Relaxed structures: In2Ga4Te3S3

Sheets with different numbers of layers were taken from layered In2Ga4Te3S3, stacked as in the bulk. Each sheet stands free in vacuum, and its atoms and in-plane lattice relaxed.

In2Ga4Te3S3 (Cm), relaxed in rVV10:
{"group": "Cm", "cell": {"a": 16.729, "b": 4.026, "c": 10.227, "beta": 103.29}, "sites": [["Ga", "2a", 0.0461, 0.5, 0.1113], ["Ga", "2a", 0.2498, 0, 0.2712], ["Ga", "2a", 0.2528, 0.5, 0.7038], ["Ga", "2a", 0.4167, 0, 0.9318], ["In", "2a", 0.1451, 0, 0.4284], ["In", "2a", 0.3711, 0.5, 0.5702], ["S", "2a", 0.047, 0.5, 0.3443], ["S", "2a", 0.1667, 0, 0.685], ["S", "2a", 0.3297, 0.5, 0.9292], ["Te", "2a", 0.1366, 0, 0.0351], ["Te", "2a", 0.3576, 0.5, 0.2846], ["Te", "2a", 0.4809, 0, 0.7049]]}

In2Ga4Te3S3 (Cm), relaxed in r2SCAN+D3(BJ)-ATM:
{"group": "Cm", "cell": {"a": 16.934, "b": 3.935, "c": 10.225, "beta": 105.64}, "sites": [["Ga", "2a", 0.0465, 0.5, 0.1107], ["Ga", "2a", 0.2481, 0, 0.2766], ["Ga", "2a", 0.2538, 0.5, 0.7011], ["Ga", "2a", 0.4186, 0, 0.9293], ["In", "2a", 0.1473, 0, 0.4267], ["In", "2a", 0.3666, 0.5, 0.5716], ["S", "2a", 0.0505, 0.5, 0.3404], ["S", "2a", 0.1702, 0, 0.6809], ["S", "2a", 0.3343, 0.5, 0.924], ["Te", "2a", 0.1345, 0, 0.041], ["Te", "2a", 0.353, 0.5, 0.2904], ["Te", "2a", 0.4766, 0, 0.7074]]}

A sheet of In2Ga4Te3S3 (Cm), 1 layer, relaxed in r2SCAN+D3(BJ):
12
Lattice="11.4725 -0.0089 0 -0.6706 3.8739 0 0 0 18.6009" pbc="T T F"
Te 4.629 2.796 6.534
Te 8.885 1.538 7.752
Te 1.408 0.244 7.875
Ga 4.011 0.694 7.995
In 6.697 3.154 8.435
Ga 0.824 2.138 9.674
Ga 9.968 1.726 10.228
In 4.188 0.725 10.582
Ga 6.681 3.152 11.04
S 2.423 2.415 11.332
S 8.928 3.541 11.436
S 6.169 1.068 12.113

A sheet of In2Ga4Te3S3 (Cm), 1 layer, relaxed in rVV10:
12
Lattice="11.6792 -0.0121 0 -0.6838 3.9497 0 0 0 18.6009" pbc="T T F"
Te 4.705 2.849 6.493
Te 9.074 1.571 7.705
Te 1.401 0.243 7.833
Ga 4.059 0.703 7.976
In 6.847 3.219 8.392
Ga 0.838 2.179 9.677
Ga 10.151 1.757 10.257
In 4.255 0.737 10.61
Ga 6.812 3.213 11.049
S 2.458 2.46 11.37
S 9.092 3.608 11.491
S 6.281 1.087 12.144

A sheet of In2Ga4Te3S3 (Cm), 1 layer, relaxed in r2SCAN+D3(BJ)-ATM:
12
Lattice="11.4792 -0.0086 0 -0.671 3.8757 0 0 0 18.6009" pbc="T T F"
Te 4.63 2.798 6.536
Te 8.89 1.539 7.753
Te 1.41 0.244 7.878
Ga 4.012 0.695 7.996
In 6.701 3.156 8.434
Ga 0.825 2.139 9.676
Ga 9.974 1.727 10.228
In 4.191 0.725 10.582
Ga 6.685 3.153 11.038
S 2.426 2.416 11.332
S 8.932 3.542 11.434
S 6.173 1.069 12.111

A sheet of In2Ga4Te3S3 (Cm), 2 layers, relaxed in r2SCAN+D3(BJ):
24
Lattice="11.5056 -0.0048 0 -0.6712 3.8771 0 0 0 25.7611" pbc="T T F"
Te 4.637 2.799 6.443
Te 8.921 1.544 7.697
Te 1.406 0.243 7.833
Ga 4.016 0.695 7.903
In 6.714 3.159 8.342
Ga 0.827 2.14 9.633
Ga 9.994 1.73 10.179
In 4.218 0.73 10.481
Ga 6.685 3.154 10.944
S 2.471 2.424 11.249
S 8.923 3.541 11.369
S 6.186 1.071 12.009
Te 0.824 0.143 13.792
Te 4.42 2.762 14.993
Te 8.431 1.46 15.11
Ga 11.03 1.91 15.238
In 2.903 0.503 15.663
Ga 7.843 3.354 16.909
Ga 5.51 2.951 17.466
In -0.294 1.946 17.823
Ga 2.888 0.5 18.266
S 9.443 3.631 18.568
S 5.137 0.889 18.67
S 1.701 2.291 19.337

A sheet of In2Ga4Te3S3 (Cm), 2 layers, relaxed in rVV10:
24
Lattice="11.7397 -0.0071 0 -0.6856 3.9603 0 0 0 25.7611" pbc="T T F"
Te 4.724 2.857 6.453
Te 9.134 1.581 7.704
Te 1.406 0.243 7.851
Ga 4.075 0.705 7.935
In 6.885 3.231 8.344
Ga 0.844 2.186 9.694
Ga 10.203 1.766 10.26
In 4.296 0.744 10.562
Ga 6.834 3.223 10.998
S 2.517 2.475 11.346
S 9.106 3.616 11.479
S 6.316 1.093 12.089
Te 0.835 0.144 13.7
Te 4.526 2.823 14.89
Te 8.574 1.484 15.016
Ga 11.23 1.944 15.167
In 2.988 0.517 15.569
Ga 8.002 3.425 16.859
Ga 5.624 3.013 17.441
In -0.312 1.986 17.802
Ga 2.959 0.512 18.223
S 9.626 3.706 18.553
S 5.244 0.908 18.67
S 1.735 2.34 19.311

A sheet of In2Ga4Te3S3 (Cm), 2 layers, relaxed in r2SCAN+D3(BJ)-ATM:
24
Lattice="11.5151 -0.0048 0 -0.6718 3.8804 0 0 0 25.7611" pbc="T T F"
Te 4.639 2.801 6.425
Te 8.924 1.545 7.676
Te 1.408 0.244 7.811
Ga 4.019 0.696 7.885
In 6.719 3.161 8.322
Ga 0.827 2.141 9.611
Ga 10.002 1.732 10.156
In 4.22 0.731 10.464
Ga 6.692 3.157 10.925
S 2.47 2.426 11.229
S 8.931 3.545 11.346
S 6.191 1.072 11.99
Te 0.824 0.143 13.812
Te 4.424 2.764 15.013
Te 8.439 1.461 15.133
Ga 11.04 1.911 15.259
In 2.907 0.503 15.682
Ga 7.851 3.357 16.932
Ga 5.516 2.953 17.487
In -0.293 1.948 17.843
Ga 2.892 0.501 18.285
S 9.454 3.635 18.588
S 5.141 0.89 18.689
S 1.704 2.293 19.355
